Relaxed structures: Ba4Ca2SnGeTe8

Shear strain was applied to Ba4Ca2SnGeTe8 between [001] and [010]. The strain is the decrease of the right angle between them, in hundredths of a radian. Indices refer to the conventional cell of the ordered crystal (C2/m). Only the atoms relaxed in the strained cells.

Ba4Ca2SnGeTe8 (C2/m), relaxed in r2SCAN (VASP):
{"group": "C2/m", "cell": {"a": 16.392, "b": 9.436, "c": 9.483, "beta": 125.3}, "sites": [["Ba", "2a", 0, 0, 0], ["Ba", "2b", 0, 0.5, 0], ["Ba", "4e", 0.25, 0.25, 0], ["Ca", "4f", 0.25, 0.25, 0.5], ["Ge", "2c", 0, 0, 0.5], ["Sn", "2d", 0, 0.5, 0.5], ["Te", "4i", 0.2367, 0, 0.7198], ["Te", "4i", 0.242, 0.5, 0.7246], ["Te", "8j", 0.0087, 0.2443, 0.2799]]}

Ba4Ca2SnGeTe8 (C2/m), +1.5% shear strain between [001] and [010], relaxed in r2SCAN (VASP):
{"group": "P-1", "cell": {"a": 9.422, "b": 9.427, "c": 9.437, "alpha": 119.53, "beta": 119.56, "gamma": 90.43}, "sites": [["Ba", "1a", 0, 0, 0], ["Ba", "1b", 0, 0, 0.5], ["Ba", "1d", 0.5, 0, 0], ["Ba", "1f", 0.5, 0, 0.5], ["Ca", "1c", 0, 0.5, 0], ["Ca", "1g", 0, 0.5, 0.5], ["Ge", "1h", 0.5, 0.5, 0.5], ["Sn", "1e", 0.5, 0.5, 0], ["Te", "2i", 0.2406, 0.7246, 0.983], ["Te", "2i", 0.2465, 0.7198, 0.4836], ["Te", "2i", 0.2625, 0.2798, 0.5157], ["Te", "2i", 0.2625, 0.2799, 0.0272]]}

Ba4Ca2SnGeTe8 (C2/m), +1.5% shear strain between [001] and [010], relaxed in PBEsol (VASP):
{"group": "P-1", "cell": {"a": 9.276, "b": 9.279, "c": 9.282, "alpha": 119.51, "beta": 119.53, "gamma": 90.44}, "sites": [["Ba", "1a", 0, 0, 0], ["Ba", "1b", 0, 0, 0.5], ["Ba", "1d", 0.5, 0, 0], ["Ba", "1f", 0.5, 0, 0.5], ["Ca", "1c", 0, 0.5, 0], ["Ca", "1g", 0, 0.5, 0.5], ["Ge", "1h", 0.5, 0.5, 0.5], ["Sn", "1e", 0.5, 0.5, 0], ["Te", "2i", 0.2407, 0.7243, 0.9829], ["Te", "2i", 0.2473, 0.7189, 0.4836], ["Te", "2i", 0.2631, 0.2804, 0.5158], ["Te", "2i", 0.2633, 0.2807, 0.0289]]}

Ba4Ca2SnGeTe8 (C2/m), +3% shear strain between [001] and [010], relaxed in r2SCAN (VASP):
{"group": "P-1", "cell": {"a": 9.386, "b": 9.392, "c": 9.438, "alpha": 119.16, "beta": 119.18, "gamma": 90.87}, "sites": [["Ba", "1a", 0, 0, 0], ["Ba", "1b", 0, 0, 0.5], ["Ba", "1d", 0.5, 0, 0], ["Ba", "1f", 0.5, 0, 0.5], ["Ca", "1c", 0, 0.5, 0], ["Ca", "1g", 0, 0.5, 0.5], ["Ge", "1h", 0.5, 0.5, 0.5], ["Sn", "1e", 0.5, 0.5, 0], ["Te", "2i", 0.2407, 0.7246, 0.9835], ["Te", "2i", 0.2465, 0.7198, 0.4841], ["Te", "2i", 0.2625, 0.2798, 0.5159], ["Te", "2i", 0.2625, 0.28, 0.0275]]}

Ba4Ca2SnGeTe8 (C2/m), +3% shear strain between [001] and [010], relaxed in PBEsol (VASP):
{"group": "P-1", "cell": {"a": 9.241, "b": 9.244, "c": 9.283, "alpha": 119.14, "beta": 119.15, "gamma": 90.87}, "sites": [["Ba", "1a", 0, 0, 0], ["Ba", "1b", 0, 0, 0.5], ["Ba", "1d", 0.5, 0, 0], ["Ba", "1f", 0.5, 0, 0.5], ["Ca", "1c", 0, 0.5, 0], ["Ca", "1g", 0, 0.5, 0.5], ["Ge", "1h", 0.5, 0.5, 0.5], ["Sn", "1e", 0.5, 0.5, 0], ["Te", "2i", 0.2408, 0.7244, 0.9834], ["Te", "2i", 0.2474, 0.719, 0.4841], ["Te", "2i", 0.2631, 0.2803, 0.5161], ["Te", "2i", 0.2635, 0.2809, 0.0297]]}

Ba4Ca2SnGeTe8 (C2/m), +4.5% shear strain between [001] and [010], relaxed in r2SCAN (VASP):
{"group": "P-1", "cell": {"a": 9.351, "b": 9.357, "c": 9.439, "alpha": 118.79, "beta": 118.81, "gamma": 91.31}, "sites": [["Ba", "1a", 0, 0, 0], ["Ba", "1b", 0, 0, 0.5], ["Ba", "1d", 0.5, 0, 0], ["Ba", "1f", 0.5, 0, 0.5], ["Ca", "1c", 0, 0.5, 0], ["Ca", "1g", 0, 0.5, 0.5], ["Ge", "1h", 0.5, 0.5, 0.5], ["Sn", "1e", 0.5, 0.5, 0], ["Te", "2i", 0.2408, 0.7246, 0.984], ["Te", "2i", 0.2467, 0.7198, 0.4847], ["Te", "2i", 0.2625, 0.2798, 0.5161], ["Te", "2i", 0.2626, 0.2802, 0.0279]]}

Ba4Ca2SnGeTe8 (C2/m), +4.5% shear strain between [001] and [010], relaxed in PBEsol (VASP):
{"group": "P-1", "cell": {"a": 9.206, "b": 9.209, "c": 9.284, "alpha": 118.77, "beta": 118.78, "gamma": 91.31}, "sites": [["Ba", "1a", 0, 0, 0], ["Ba", "1b", 0, 0, 0.5], ["Ba", "1d", 0.5, 0, 0], ["Ba", "1f", 0.5, 0, 0.5], ["Ca", "1c", 0, 0.5, 0], ["Ca", "1g", 0, 0.5, 0.5], ["Ge", "1h", 0.5, 0.5, 0.5], ["Sn", "1e", 0.5, 0.5, 0], ["Te", "2i", 0.2409, 0.7244, 0.9838], ["Te", "2i", 0.2475, 0.719, 0.4846], ["Te", "2i", 0.2631, 0.2803, 0.5165], ["Te", "2i", 0.2638, 0.2813, 0.0306]]}
